Relaxed structures: Ru2Ir

In Ru2Ir, every Ir atom was replaced by Rh or Pt. Each began in the structure of Ru2Ir, and the atoms and the lattice relaxed within its symmetry.

Ru2Ir (P-3m1), relaxed in rev-vdW-DF2 (VASP):
{"group": "P-3m1", "cell": {"a": 2.693, "c": 6.604}, "sites": [["Ir", "1a", 0, 0, 0], ["Ru", "2d", "1/3", "2/3", 0.6611]]}

Ru2Ir (P-3m1), relaxed in r2SCAN (our DFT code):
{"group": "P-3m1", "cell": {"a": 2.688, "c": 6.597}, "sites": [["Ir", "1a", 0, 0, 0], ["Ru", "2d", "1/3", "2/3", 0.6615]]}

Ru2Rh (P-3m1), relaxed in PBEsol (our DFT code):
{"group": "P-3m1", "cell": {"a": 2.666, "c": 6.54}, "sites": [["Rh", "1a", 0, 0, 0], ["Ru", "2d", "1/3", "2/3", 0.6611]]}

Ru2Rh (P-3m1), relaxed in r2SCAN (our DFT code):
{"group": "P-3m1", "cell": {"a": 2.678, "c": 6.571}, "sites": [["Rh", "1a", 0, 0, 0], ["Ru", "2d", "1/3", "2/3", 0.6604]]}

Ru2Pt (P-3m1), relaxed in rev-vdW-DF2 (VASP):
{"group": "P-3m1", "cell": {"a": 2.711, "c": 6.682}, "sites": [["Pt", "1a", 0, 0, 0], ["Ru", "2d", "1/3", "2/3", 0.6529]]}
